Relaxed structures: LiSrP

In LiSrP, every P atom was replaced by As or Sb. Each began in the structure of LiSrP, and the atoms and the lattice relaxed within its symmetry.

LiSrP (P-6m2), relaxed in PBEsol+D3 (GPAW):
{"group": "P-6m2", "cell": {"a": 4.228, "c": 4.162}, "sites": [["Li", "1a", 0, 0, 0], ["P", "1e", "2/3", "1/3", 0], ["Sr", "1d", "1/3", "2/3", 0.5]]}

LiSrP (P-6m2), relaxed in rSCAN (GPAW):
{"group": "P-6m2", "cell": {"a": 4.285, "c": 4.248}, "sites": [["Li", "1a", 0, 0, 0], ["P", "1e", "2/3", "1/3", 0], ["Sr", "1d", "1/3", "2/3", 0.5]]}

LiSrAs (P-6m2), relaxed in r2SCAN (VASP):
{"group": "P-6m2", "cell": {"a": 4.393, "c": 4.335}, "sites": [["As", "1e", "2/3", "1/3", 0], ["Li", "1a", 0, 0, 0], ["Sr", "1d", "1/3", "2/3", 0.5]]}

LiSrAs (P-6m2), relaxed in PBEsol+D3 (GPAW):
{"group": "P-6m2", "cell": {"a": 4.341, "c": 4.252}, "sites": [["As", "1e", "2/3", "1/3", 0], ["Li", "1a", 0, 0, 0], ["Sr", "1d", "1/3", "2/3", 0.5]]}

LiSrAs (P-6m2), relaxed in rSCAN (GPAW):
{"group": "P-6m2", "cell": {"a": 4.398, "c": 4.337}, "sites": [["As", "1e", "2/3", "1/3", 0], ["Li", "1a", 0, 0, 0], ["Sr", "1d", "1/3", "2/3", 0.5]]}

LiSrSb (P-6m2), relaxed in PBEsol (Quantum ESPRESSO):
{"group": "P-6m2", "cell": {"a": 4.64, "c": 4.473}, "sites": [["Li", "1a", 0, 0, 0], ["Sb", "1e", "2/3", "1/3", 0], ["Sr", "1d", "1/3", "2/3", 0.5]]}

LiSrSb (P-6m2), relaxed in PBEsol+D3 (GPAW):
{"group": "P-6m2", "cell": {"a": 4.625, "c": 4.457}, "sites": [["Li", "1a", 0, 0, 0], ["Sb", "1e", "2/3", "1/3", 0], ["Sr", "1d", "1/3", "2/3", 0.5]]}

LiSrSb (P-6m2), relaxed in rSCAN (GPAW):
{"group": "P-6m2", "cell": {"a": 4.69, "c": 4.55}, "sites": [["Li", "1a", 0, 0, 0], ["Sb", "1e", "2/3", "1/3", 0], ["Sr", "1d", "1/3", "2/3", 0.5]]}

LiSrAs (P-6m2), held on the lattice of LiSrP, relaxed in r2SCAN (VASP):
{"group": "P-6m2", "cell": {"a": 4.282, "c": 4.25}, "sites": [["As", "1e", "2/3", "1/3", 0], ["Li", "1a", 0, 0, 0], ["Sr", "1d", "1/3", "2/3", 0.5]]}

LiSrAs (P-6m2), held on the lattice of LiSrP, relaxed in PBEsol (Quantum ESPRESSO):
{"group": "P-6m2", "cell": {"a": 4.245, "c": 4.19}, "sites": [["As", "1e", "2/3", "1/3", 0], ["Li", "1a", 0, 0, 0], ["Sr", "1d", "1/3", "2/3", 0.5]]}

LiSrAs (P-6m2), held on the lattice of LiSrP, relaxed in PBEsol+D3 (GPAW):
{"group": "P-6m2", "cell": {"a": 4.228, "c": 4.162}, "sites": [["As", "1e", "2/3", "1/3", 0], ["Li", "1a", 0, 0, 0], ["Sr", "1d", "1/3", "2/3", 0.5]]}

LiSrAs (P-6m2), held on the lattice of LiSrP, relaxed in rSCAN (GPAW):
{"group": "P-6m2", "cell": {"a": 4.285, "c": 4.248}, "sites": [["As", "1e", "2/3", "1/3", 0], ["Li", "1a", 0, 0, 0], ["Sr", "1d", "1/3", "2/3", 0.5]]}
